Relaxed structures: GeSi5

Biaxial strain was applied to GeSi5 in the (0001) plane. Positive strain is tensile. The atoms and the rest of the lattice relaxed, so that the only stress is the imposed one.

GeSi5 (P3m1), relaxed in PBE (GPAW):
{"group": "P3m1", "cell": {"a": 3.887, "c": 19.272}, "sites": [["Ge", "1a", 0, 0, 0.6439], ["Ge", "1c", "2/3", "1/3", 0.8141], ["Si", "1a", 0, 0, 0.1876], ["Si", "1a", 0, 0, 0.3114], ["Si", "1a", 0, 0, 0.5172], ["Si", "1a", 0, 0, 0.8582], ["Si", "1a", 0, 0, 0.9817], ["Si", "1c", "2/3", "1/3", 0.0228], ["Si", "1c", "2/3", "1/3", 0.1465], ["Si", "1c", "2/3", "1/3", 0.3525], ["Si", "1c", "2/3", "1/3", 0.4764], ["Si", "1c", "2/3", "1/3", 0.6877]]}

GeSi5 (P3m1), -2% biaxial strain in the (0001) plane, relaxed in PBE (GPAW):
{"group": "P3m1", "cell": {"a": 3.809, "c": 19.399}, "sites": [["Ge", "1a", 0, 0, 0.6432], ["Ge", "1c", "2/3", "1/3", 0.8134], ["Si", "1a", 0, 0, 0.1882], ["Si", "1a", 0, 0, 0.3109], ["Si", "1a", 0, 0, 0.5178], ["Si", "1a", 0, 0, 0.8588], ["Si", "1a", 0, 0, 0.9811], ["Si", "1c", "2/3", "1/3", 0.0234], ["Si", "1c", "2/3", "1/3", 0.146], ["Si", "1c", "2/3", "1/3", 0.3531], ["Si", "1c", "2/3", "1/3", 0.4759], ["Si", "1c", "2/3", "1/3", 0.6883]]}

GeSi5 (P3m1), -1% biaxial strain in the (0001) plane, relaxed in PBE (GPAW):
{"group": "P3m1", "cell": {"a": 3.848, "c": 19.333}, "sites": [["Ge", "1a", 0, 0, 0.6435], ["Ge", "1c", "2/3", "1/3", 0.8137], ["Si", "1a", 0, 0, 0.1879], ["Si", "1a", 0, 0, 0.3111], ["Si", "1a", 0, 0, 0.5175], ["Si", "1a", 0, 0, 0.8585], ["Si", "1a", 0, 0, 0.9814], ["Si", "1c", "2/3", "1/3", 0.023], ["Si", "1c", "2/3", "1/3", 0.1463], ["Si", "1c", "2/3", "1/3", 0.3528], ["Si", "1c", "2/3", "1/3", 0.4762], ["Si", "1c", "2/3", "1/3", 0.688]]}

GeSi5 (P3m1), +1% biaxial strain in the (0001) plane, relaxed in PBE (GPAW):
{"group": "P3m1", "cell": {"a": 3.925, "c": 19.216}, "sites": [["Ge", "1a", 0, 0, 0.6442], ["Ge", "1c", "2/3", "1/3", 0.8144], ["Si", "1a", 0, 0, 0.1874], ["Si", "1a", 0, 0, 0.3117], ["Si", "1a", 0, 0, 0.5169], ["Si", "1a", 0, 0, 0.8579], ["Si", "1a", 0, 0, 0.982], ["Si", "1c", "2/3", "1/3", 0.0225], ["Si", "1c", "2/3", "1/3", 0.1468], ["Si", "1c", "2/3", "1/3", 0.3522], ["Si", "1c", "2/3", "1/3", 0.4767], ["Si", "1c", "2/3", "1/3", 0.6874]]}

GeSi5 (P3m1), +2% biaxial strain in the (0001) plane, relaxed in PBE (GPAW):
{"group": "P3m1", "cell": {"a": 3.964, "c": 19.166}, "sites": [["Ge", "1a", 0, 0, 0.6445], ["Ge", "1c", "2/3", "1/3", 0.8147], ["Si", "1a", 0, 0, 0.1871], ["Si", "1a", 0, 0, 0.3119], ["Si", "1a", 0, 0, 0.5167], ["Si", "1a", 0, 0, 0.8577], ["Si", "1a", 0, 0, 0.9822], ["Si", "1c", "2/3", "1/3", 0.0222], ["Si", "1c", "2/3", "1/3", 0.147], ["Si", "1c", "2/3", "1/3", 0.352], ["Si", "1c", "2/3", "1/3", 0.4769], ["Si", "1c", "2/3", "1/3", 0.6872]]}

GeSi5 (P3m1), +2% biaxial strain in the (0001) plane, other dimensions held, relaxed in PBE (GPAW):
{"group": "P3m1", "cell": {"a": 3.964, "c": 19.272}, "sites": [["Ge", "1a", 0, 0, 0.6444], ["Ge", "1c", "2/3", "1/3", 0.8146], ["Si", "1a", 0, 0, 0.1872], ["Si", "1a", 0, 0, 0.3118], ["Si", "1a", 0, 0, 0.5167], ["Si", "1a", 0, 0, 0.8578], ["Si", "1a", 0, 0, 0.9821], ["Si", "1c", "2/3", "1/3", 0.0224], ["Si", "1c", "2/3", "1/3", 0.1469], ["Si", "1c", "2/3", "1/3", 0.3521], ["Si", "1c", "2/3", "1/3", 0.4768], ["Si", "1c", "2/3", "1/3", 0.6873]]}
